Relaxed structures: WMo

Films of WMo with (010) faces were cut to different thicknesses. Each has the bulk's composition, and bare surfaces. Indices refer to the conventional cell of the ordered crystal (Cmme). On the cubic axes of the simpler crystal in which Mo and W aren't told apart, (010) is of the type {110}. The in-plane lattice was held at the bulk's, and all atoms relaxed.

WMo (Cmme), relaxed in PBEsol (Quantum ESPRESSO):
{"group": "Cmme", "cell": {"a": 3.138, "b": 4.443, "c": 8.89}, "sites": [["Mo", "4g", 0, 0.25, 0.3759], ["W", "4g", 0, 0.25, 0.874]]}

The (010) surface of WMo (Cmme), 4.4 Å film, relaxed in PBEsol (Quantum ESPRESSO):
8
Lattice="3.1375 0 0 0 8.8896 0 0 0 15.224" pbc="T T F"
W 1.569 1.089 6.571
Mo 0 3.309 6.627
Mo 1.569 5.581 6.627
W 0 7.8 6.571
Mo 1.569 3.309 8.597
Mo 0 5.581 8.597
W 0 1.089 8.653
W 1.569 7.8 8.653

The (010) surface of WMo (Cmme), 6.7 Å film, relaxed in PBEsol (Quantum ESPRESSO):
12
Lattice="3.1375 0 0 0 8.8896 0 0 0 17.4479" pbc="T T F"
W 1.569 1.113 6.569
Mo 0 3.333 6.591
Mo 1.569 5.557 6.591
W 0 7.777 6.569
W 0 1.119 8.724
Mo 1.569 3.34 8.724
Mo 0 5.549 8.724
W 1.569 7.77 8.724
W 1.569 1.113 10.879
Mo 0 3.333 10.857
Mo 1.569 5.557 10.857
W 0 7.777 10.879

The (010) surface of WMo (Cmme), 8.9 Å film, relaxed in PBEsol (Quantum ESPRESSO):
16
Lattice="3.1375 0 0 0 8.8896 0 0 0 19.6719" pbc="T T F"
W 1.569 1.107 6.562
Mo 0 3.327 6.589
Mo 1.569 5.563 6.589
W 0 7.783 6.562
W 0 1.117 8.72
Mo 1.569 3.339 8.719
Mo 0 5.55 8.719
W 1.569 7.772 8.72
W 1.569 1.117 10.951
Mo 0 3.339 10.953
Mo 1.569 5.55 10.953
W 0 7.772 10.951
W 0 1.107 13.11
Mo 1.569 3.327 13.083
Mo 0 5.563 13.083
W 1.569 7.783 13.11
